Relaxed structures: MgZn2O3

One point defect at a time was put into MgZn2O3: Zn vacancy (site 1 of 2); O interstitial. The perfect cell has 36 atoms. Its lattice was held, and the atoms relaxed.

MgZn2O3 (P63mc), relaxed in PBE (GPAW):
{"group": "P6_3mc", "cell": {"a": 3.292, "c": 15.713}, "sites": [["Mg", "2b", "1/3", "2/3", 0.6686], ["O", "2b", "1/3", "2/3", 0.205], ["O", "2b", "1/3", "2/3", 0.541], ["O", "2b", "1/3", "2/3", 0.8723], ["Zn", "2b", "1/3", "2/3", 0.0003], ["Zn", "2b", "1/3", "2/3", 0.3326]]}

A neutral Zn vacancy (site 1 of 2) in MgZn2O3 (P63mc), 36-atom cell, spin-polarized, relaxed in PBE (GPAW):
{"group": "P31m", "cell": {"a": 5.703, "c": 15.713}, "sites": [["Mg", "1a", 0, 0, 0.832], ["Mg", "2b", "1/3", "2/3", 0.8291], ["Mg", "3c", 0, 0.6636, 0.3318], ["O", "1a", 0, 0, 0.3199], ["O", "1a", 0, 0, 0.6219], ["O", "1a", 0, 0, 0.9596], ["O", "2b", "1/3", "2/3", 0.295], ["O", "2b", "1/3", "2/3", 0.6295], ["O", "2b", "1/3", "2/3", 0.9561], ["O", "3c", 0, 0.6246, 0.1236], ["O", "3c", 0, 0.6578, 0.4613], ["O", "3c", 0, 0.669, 0.7934], ["Zn", "1a", 0, 0, 0.4899], ["Zn", "2b", "1/3", "2/3", 0.1689], ["Zn", "2b", "1/3", "2/3", 0.502], ["Zn", "3c", 0, 0.6665, 0.0004], ["Zn", "3c", 0, 0.672, 0.6661]]}

A neutral O interstitial in MgZn2O3 (P63mc), 36-atom cell, relaxed in PBE (GPAW):
37
Lattice="0 5.7026 0 -4.9386 -2.8513 0 0 0 15.7131" pbc="T T T"
Zn -4.893 -0.953 0.11
Zn -1.621 4.714 0.11
O -3.247 1.875 1.99
O -4.892 -0.972 2.106
O -1.604 4.722 2.106
Zn -1.624 0.938 2.648
Zn -4.869 0.942 2.659
Zn -3.25 3.745 2.659
O -1.615 0.932 4.644
O -4.876 0.932 4.658
O -3.245 3.756 4.658
Mg -4.896 -0.98 5.162
Mg -3.241 1.871 5.248
Mg -1.599 4.73 5.162
O -4.9 -0.988 7.154
O -1.594 4.738 7.154
O -3.234 1.867 7.252
Zn -4.923 0.899 7.774
Zn -1.563 0.903 7.83
Zn -3.24 3.814 7.774
O -4.928 0.886 9.766
O -3.231 3.825 9.766
O -1.561 0.901 9.86
Zn -3.24 1.87 10.141
Zn -4.855 -0.974 10.501
Zn -1.584 4.691 10.501
O -3.813 2.202 12.026
O -4.859 -0.932 12.504
O -1.622 4.675 12.504
Mg -1.357 0.783 13.182
Mg -4.928 0.894 13.153
O -3.029 1.749 13.242
Mg -3.239 3.821 13.153
O -3.269 -1.877 15.159
O -1.541 0.89 15.177
O -0.009 3.77 15.159
Zn -3.244 1.873 15.674
